La3ScO6 (Cm)

This crystal was built from La3YO6 (Cm; itself made from La2O3 by substitution) by replacing Y by Sc.

How was it computed?
We optimised the atoms and lattice with plane-wave PBE in VASP, keeping the symmetry. For comparison we relaxed it with the machine-learned potential MACE-MPA-0.

Computing times, on virtual CPUs of a shared server
Method | k-points | One run
PBE (VASP) | 6×4×6 | 3.6 min on 4 CPUs
MACE-MPA-0 | n/a | under 1 s on 1 CPU
One run is the wall time to compute the 10-atom cell from scratch, at fixed geometry with those k-points, plus any analysis of its bands, orbitals and charges, which differs between methods.

An atom moved by 1.0 Å as the cell relaxed, so its bonds may not be those that it was built with. The cell's proportions changed by 34% as it relaxed.

Where are the atoms?
The crystal is monoclinic (Cm). Its primitive cell in extended XYZ format, in Å:
10
Lattice="0 3.8709 0 -2.3474 0 6.135 4.3448 -1.9355 7.1118" pbc="T T T"
O 0.508 0 3.935
O 0.804 1.935 9.795
O 2.196 1.935 12.636
O -0.111 1.935 6.787
O 1.969 0 6.46
O 3.061 0 9.23
Sc -0.052 0 5.863
La 1.506 0 11.12
La 0.959 1.935 2.725
La 2.317 1.935 7.862

Sc has 5 O at 2.01 to 2.15 Å.

What is known of its stability?
At 0 K, MACE-MPA-0 finds no imaginary vibration in a supercell of 40 atoms.

What does the calculation predict?
Property | PBE | MACE-MPA-0
Band gap (eV) | 3.08 | n/a
Formation energy (eV/atom) | −3.419 | −3.577
Volume per atom (Å³) | 16.78 | 16.84
Bulk modulus (GPa) | n/a | 108
Harmonic-mean electron mass (m_e) | 0.764 | n/a

In PBE the gap is indirect; the valence edge is mainly O p.